Relaxed structures: TiMoCoAl

In TiMoCoAl, every Al atom was replaced by Ni or Pt. Each began in the structure of TiMoCoAl, and the atoms and the lattice relaxed within its symmetry.

TiMoCoAl (F-43m), spin-polarized, relaxed in RPBE (GPAW):
{"group": "F-43m", "cell": {"a": 6.195}, "sites": [["Al", "4b", 0, 0, 0.5], ["Co", "4c", 0.25, 0.25, 0.25], ["Mo", "4a", 0, 0, 0], ["Ti", "4d", 0.25, 0.25, 0.75]]}

TiMoCoNi (F-43m), relaxed in RPBE (GPAW):
{"group": "F-43m", "cell": {"a": 5.976}, "sites": [["Co", "4c", 0.25, 0.25, 0.25], ["Mo", "4a", 0, 0, 0], ["Ni", "4b", 0, 0, 0.5], ["Ti", "4d", 0.25, 0.25, 0.75]]}

TiMoCoNi (F-43m), held on the lattice of TiMoCoAl, spin-polarized, relaxed in PBE (VASP):
{"group": "F-43m", "cell": {"a": 6.145}, "sites": [["Co", "4c", 0.25, 0.25, 0.25], ["Mo", "4a", 0, 0, 0], ["Ni", "4b", 0, 0, 0.5], ["Ti", "4d", 0.25, 0.25, 0.75]]}

TiMoCoNi (F-43m), held on the lattice of TiMoCoAl, spin-polarized, relaxed in RPBE (GPAW):
{"group": "F-43m", "cell": {"a": 6.195}, "sites": [["Co", "4c", 0.25, 0.25, 0.25], ["Mo", "4a", 0, 0, 0], ["Ni", "4b", 0, 0, 0.5], ["Ti", "4d", 0.25, 0.25, 0.75]]}
